Relaxed structures: Ge5SnSe4Te2

In Ge5SnSe4Te2, every Sn atom was replaced by Mg or Cd. Each began in the structure of Ge5SnSe4Te2, and the atoms and the lattice relaxed within its symmetry.

Ge5SnSe4Te2 (Pmm2), unstable to distortion according to a learned potential, relaxed in r2SCAN (VASP):
{"group": "Pmm2", "cell": {"a": 3.754, "b": 11.901, "c": 6.957}, "sites": [["Ge", "1b", 0, 0.5, 0.5062], ["Ge", "2g", 0, 0.1921, 0.5721], ["Ge", "2g", 0, 0.3359, 0.0471], ["Se", "1c", 0.5, 0, 0.7115], ["Se", "1d", 0.5, 0.5, 0.235], ["Se", "2h", 0.5, 0.328, 0.7002], ["Sn", "1a", 0, 0, 0.0017], ["Te", "2h", 0.5, 0.1846, 0.2034]]}

Ge5SnSe4Te2 (Pmm2), unstable to distortion according to a learned potential, relaxed in PBEsol (GPAW):
{"group": "Pmm2", "cell": {"a": 3.752, "b": 11.479, "c": 6.544}, "sites": [["Ge", "1b", 0, 0.5, 0.5411], ["Ge", "2g", 0, 0.1757, 0.5651], ["Ge", "2g", 0, 0.3535, 0.0288], ["Se", "1c", 0.5, 0, 0.6886], ["Se", "1d", 0.5, 0.5, 0.2136], ["Se", "2h", 0.5, 0.3395, 0.7062], ["Sn", "1a", 0, 0, 0.0249], ["Te", "2h", 0.5, 0.1824, 0.2158]]}

Ge5SnSe4Te2 (Pmm2), unstable to distortion according to a learned potential, relaxed in LDA (SIESTA):
{"group": "Pmm2", "cell": {"a": 3.762, "b": 11.527, "c": 6.57}, "sites": [["Ge", "1b", 0, 0.5, 0.5407], ["Ge", "2g", 0, 0.1754, 0.5646], ["Ge", "2g", 0, 0.3527, 0.0293], ["Se", "1c", 0.5, 0, 0.6866], ["Se", "1d", 0.5, 0.5, 0.2149], ["Se", "2h", 0.5, 0.3399, 0.7069], ["Sn", "1a", 0, 0, 0.0252], ["Te", "2h", 0.5, 0.1823, 0.2155]]}

Ge5MgSe4Te2 (Pmm2), unstable to distortion according to a learned potential, relaxed in PBEsol (GPAW):
{"group": "Pmm2", "cell": {"a": 3.68, "b": 11.526, "c": 6.518}, "sites": [["Ge", "1b", 0, 0.5, 0.53], ["Ge", "2g", 0, 0.1736, 0.5672], ["Ge", "2g", 0, 0.3423, 0.0332], ["Mg", "1a", 0, 0, 0.0115], ["Se", "1c", 0.5, 0, 0.7051], ["Se", "1d", 0.5, 0.5, 0.2141], ["Se", "2h", 0.5, 0.3378, 0.7088], ["Te", "2h", 0.5, 0.1721, 0.2105]]}

Ge5MgSe4Te2 (Pmm2), unstable to distortion according to a learned potential, relaxed in LDA (SIESTA):
{"group": "Pmm2", "cell": {"a": 3.695, "b": 11.537, "c": 6.531}, "sites": [["Ge", "1b", 0, 0.5, 0.5322], ["Ge", "2g", 0, 0.172, 0.5654], ["Ge", "2g", 0, 0.3427, 0.0329], ["Mg", "1a", 0, 0, 0.0152], ["Se", "1c", 0.5, 0, 0.7088], ["Se", "1d", 0.5, 0.5, 0.212], ["Se", "2h", 0.5, 0.3382, 0.7077], ["Te", "2h", 0.5, 0.1707, 0.2098]]}

Ge5CdSe4Te2 (Pmm2), unstable to distortion according to a learned potential, relaxed in PBEsol (GPAW):
{"group": "Pmm2", "cell": {"a": 3.688, "b": 11.498, "c": 6.53}, "sites": [["Cd", "1a", 0, 0, 0.0244], ["Ge", "1b", 0, 0.5, 0.538], ["Ge", "2g", 0, 0.171, 0.5615], ["Ge", "2g", 0, 0.347, 0.0332], ["Se", "1c", 0.5, 0, 0.6929], ["Se", "1d", 0.5, 0.5, 0.2158], ["Se", "2h", 0.5, 0.3377, 0.7092], ["Te", "2h", 0.5, 0.1764, 0.2106]]}

Ge5CdSe4Te2 (Pmm2), unstable to distortion according to a learned potential, relaxed in LDA (SIESTA):
{"group": "Pmm2", "cell": {"a": 3.704, "b": 11.506, "c": 6.525}, "sites": [["Cd", "1a", 0, 0, 0.0261], ["Ge", "1b", 0, 0.5, 0.5368], ["Ge", "2g", 0, 0.1697, 0.5621], ["Ge", "2g", 0, 0.3454, 0.0326], ["Se", "1c", 0.5, 0, 0.6994], ["Se", "1d", 0.5, 0.5, 0.2135], ["Se", "2h", 0.5, 0.3376, 0.7077], ["Te", "2h", 0.5, 0.1739, 0.2097]]}
